Crystal record: VFe5Sn2Ge2 (Cm)

VFe5Sn2Ge2 was derived from MnFe5Sn2Ge2 (Cm; itself made from Fe3Sn2 by substitution) by replacing Mn by V.

We optimised the atoms and lattice with plane-wave PBE, keeping the symmetry. For comparison we relaxed it with the machine-learned potential MACE-MPA-0.

Computing times, on virtual CPUs of a shared Intel Xeon (Granite Rapids) server
Method | k-points | One run
PBE | 8×8×5 | 74 s on 16 CPUs
r2SCAN | 8×8×5 | 3.5 min on 6 CPUs
MACE-MPA-0 | n/a | under 1 s on 1 CPU
One run is the wall time to compute the 10-atom cell from scratch, at fixed geometry with those k-points, plus any analysis of its bands, orbitals and charges, which differs between methods.

The density of states is a broadened average over interpolated bands, and can be 20% or more from the value at the Fermi level itself. Bulk VFe5Sn2Ge2 was computed with parallel spins. At its relaxed geometry under PBE, one antiparallel start ends about 110 meV per magnetic atom higher, and no other order was tried.

The crystal is monoclinic, Cm (No. 8), with a = 9.017 Å, b = 5.211 Å, c = 7.051 Å, β = 114.2°. Its sites are V 2a (0.610, 0, 0.343); Fe 4b (0.137, 0.261, 0.664), 2a (0.389, 0, 0.646), 4b (0.357, 0.255, 0.327); Ge 2a (0.108, 0, 0.336), 2a (0.664, 0, 0.998); Sn 2a (0.906, 0, 0.703), 2a (0.333, 0, 0.992).

Formation energy (eV/atom): PBE gives −0.042, MACE-MPA-0 gives −0.035
Spin moment per atom (μB): PBE gives 0.87
Volume per atom (Å³): PBE gives 15.11, MACE-MPA-0 gives 15.05
Bulk modulus (GPa): MACE-MPA-0 gives 89
Density of states at E_F (states/eV per atom): PBE gives 0.55

It has no band gap in PBE, and the states at the Fermi level are mainly Fe d.

At 0 K, MACE-MPA-0 finds no imaginary vibration in a supercell of 80 atoms.